Relaxed structures: K2TiRuO6

In K2TiRuO6, every Ti atom was replaced by Sc, Zr or Nb. Each began in the structure of K2TiRuO6, and the atoms and the lattice relaxed within its symmetry.

K2TiRuO6 (Amm2), relaxed in PBEsol:
{"group": "Amm2", "cell": {"a": 3.728, "b": 7.117, "c": 10.667}, "sites": [["K", "4e", 0.5, 0.238, 0.007], ["O", "2a", 0, 0, 0.1117], ["O", "2a", 0, 0, 0.5702], ["O", "2b", 0.5, 0, 0.3195], ["O", "2b", 0.5, 0, 0.7371], ["O", "4d", 0, 0.222, 0.8187], ["Ru", "2a", 0, 0, 0.736], ["Ti", "2a", 0, 0, 0.2714]]}

K2ScRuO6 (Amm2), spin-polarized, relaxed in PBEsol:
{"group": "Amm2", "cell": {"a": 3.749, "b": 7.332, "c": 11.131}, "sites": [["K", "4e", 0.5, 0.2324, 0.0062], ["O", "2a", 0, 0, 0.0992], ["O", "2a", 0, 0, 0.5788], ["O", "2b", 0.5, 0, 0.3358], ["O", "2b", 0.5, 0, 0.7352], ["O", "4d", 0, 0.208, 0.8161], ["Ru", "2a", 0, 0, 0.7358], ["Sc", "2a", 0, 0, 0.2679]]}

K2ZrRuO6 (Amm2), relaxed in PBEsol:
{"group": "Amm2", "cell": {"a": 3.777, "b": 7.373, "c": 10.94}, "sites": [["K", "4e", 0.5, 0.2321, 0.0059], ["O", "2a", 0, 0, 0.1039], ["O", "2a", 0, 0, 0.5711], ["O", "2b", 0.5, 0, 0.3405], ["O", "2b", 0.5, 0, 0.7337], ["O", "4d", 0, 0.2128, 0.8147], ["Ru", "2a", 0, 0, 0.7321], ["Zr", "2a", 0, 0, 0.2748]]}

K2NbRuO6 (P4/mmm), spin-polarized, relaxed in PBEsol (doubtful):
{"group": "P4/mmm", "cell": {"a": 5.547, "c": 3.91}, "sites": [["K", "2e", 0, 0.5, 0.5], ["Nb", "1a", 0, 0, 0], ["O", "1b", 0, 0, 0.5], ["O", "1d", 0.5, 0.5, 0.5], ["O", "4j", 0.2526, 0.2526, 0], ["Ru", "1c", 0.5, 0.5, 0]]}

K2ScRuO6 (Amm2), held on the lattice of K2TiRuO6, spin-polarized, relaxed in r2SCAN:
{"group": "Amm2", "cell": {"a": 3.742, "b": 7.139, "c": 10.675}, "sites": [["K", "4e", 0.5, 0.2305, 0.0076], ["O", "2a", 0, 0, 0.0952], ["O", "2a", 0, 0, 0.5703], ["O", "2b", 0.5, 0, 0.3369], ["O", "2b", 0.5, 0, 0.7319], ["O", "4d", 0, 0.2077, 0.821], ["Ru", "2a", 0, 0, 0.7336], ["Sc", "2a", 0, 0, 0.2722]]}

K2ScRuO6 (Amm2), held on the lattice of K2TiRuO6, spin-polarized, relaxed in PBEsol:
{"group": "Amm2", "cell": {"a": 3.728, "b": 7.117, "c": 10.667}, "sites": [["K", "4e", 0.5, 0.2288, 0.0081], ["O", "2a", 0, 0, 0.0964], ["O", "2a", 0, 0, 0.5686], ["O", "2b", 0.5, 0, 0.3395], ["O", "2b", 0.5, 0, 0.7305], ["O", "4d", 0, 0.2085, 0.8212], ["Ru", "2a", 0, 0, 0.7322], ["Sc", "2a", 0, 0, 0.2716]]}
